Al3As2PO12 (C2)

Al3As2PO12 was modelled from GaAsO4 (P3121) by replacing Ga by Al, then replacing 33.3% of the As by P in an ordered pattern.

Method
The geometry is from PBEsol (Quantum ESPRESSO, 40 Ry cutoff) under symmetry constraints. Single-point runs followed with the hybrid HSEsol (VASP). Values from the machine-learned potential MACE-MPA-0+D3(BJ) follow a separate relaxation.

Computing times, on virtual CPUs of a shared server
Method | k-points | One run
PBEsol (Quantum ESPRESSO) | 5×5×2 | 4.2 min on 2 CPUs
mBJ (VASP) | 5×5×2 | not given
HSEsol (VASP) | 3×3×1 | not given
MACE-MPA-0+D3(BJ) | n/a | 1.1 s on 1 CPU
One run is the wall time to compute the 18-atom cell from scratch, at fixed geometry with those k-points, plus any analysis of its bands, orbitals and charges, which differs between methods.

The formation energy's elemental references include orthorhombic P.

Properties
Band gap (eV): PBEsol gives 4.15, HSEsol gives 5.99
Formation energy (eV/atom): PBEsol gives −2.205, MACE-MPA-0+D3(BJ) gives −2.389
Volume per atom (Å³): PBEsol gives 13.65, MACE-MPA-0+D3(BJ) gives 13.62
Bulk modulus (GPa): MACE-MPA-0+D3(BJ) gives 33

In PBEsol the gap is indirect; the valence edge is mainly O p; the conduction edge is mainly As s, O p and O s.

Stability
At 0 K, MACE-MPA-0+D3(BJ) finds no imaginary vibration in a supercell of 72 atoms.

Structure
The crystal is monoclinic (C2). Its primitive cell in POSCAR format:
Al3As2PO12
1.0
-2.5316 -4.3849 0
5.0086 0.0315 0.013
0.029 -0.0167 11.2272
O Al P As
12 3 1 2
Direct
0.2836 0.398 0.1176
0.5948 0.8962 0.4584
0.1569 0.7434 0.7837
0.8856 0.602 0.549
0.6986 0.1038 0.2082
0.4136 0.2566 0.883
0.4061 0.3067 0.3813
0.7031 0.1261 0.7326
0.8964 0.6086 0.0493
0.0994 0.6933 0.2853
0.577 0.8739 0.9341
0.2877 0.3914 0.6174
0.454 0 0.3333
0.0037 0.4648 0.6708
0.539 0.5352 0.9959
0.463 0 0.8333
0.9962 0.4549 0.1647
0.5413 0.5451 0.5019